Hf3RuCu2 (P4/mmm)

The starting structure is a calculated one from the Alexandria database (agm002371189).

VASP relaxed the cell in r2SCAN, with PBE PAW potentials (Cu, Ru_pv, Hf_pv), a 500 eV cutoff, Gaussian smearing of 0.1 eV. A copy was also relaxed with PBEsol (VASP) and the machine-learned potential PET-OMAD-S.

Computing times, on virtual CPUs of a shared Intel Xeon server
Method | k-points | One run
r2SCAN (VASP) | 12×12×4 | not given
r2SCAN (GPAW) | 12×12×4 | 2 min on 8 CPUs
PBEsol (VASP) | 12×12×4 | not given
r2SCAN-L (VASP) | 12×12×4 | not given
OFR2 (VASP) | 12×12×4 | not given
PET-OMAD-S | n/a | under 1 s on 1 CPU
One run is the wall time to compute the 6-atom cell from scratch, at fixed geometry with those k-points, plus any analysis of its bands, orbitals and charges, which differs between methods.

The density of states is a broadened average over interpolated bands, and can be 20% or more from the value at the Fermi level itself.

The crystal is tetragonal (P4/mmm). Its primitive cell in JSON:
{"lattice_angstrom": [[3.2242, 0.0, 0.0], [0.0, 3.2242, 0.0], [0.0, 0.0, 9.6386]], "species": ["Cu", "Cu", "Ru", "Hf", "Hf", "Hf"], "fractional": [[0.5, 0.5, 0.1646], [0.5, 0.5, 0.8354], [0.5, 0.5, 0.5], [0.0, 0.0, 0.0], [0.0, 0.0, 0.3336], [0.0, 0.0, 0.6664]]}

Property | r2SCAN | PBEsol | PET-OMAD-S
Formation energy (eV/atom) | −0.353 | −0.321 | −0.316
Volume per atom (Å³) | 16.70 | 16.38 | 16.48
Bulk modulus (GPa) | n/a | 162 | 142
Density of states at E_F (states/eV per atom) | 0.90 | 0.97 | n/a
Shear modulus (GPa) | n/a | 55 | 55
Debye temperature from elasticity (K) | n/a | 273 | 273
Highest phonon at Γ (cm⁻¹) | n/a | 184 | 163

It has no band gap in r2SCAN.

At 0 K, PBEsol finds no imaginary vibration at the zone centre.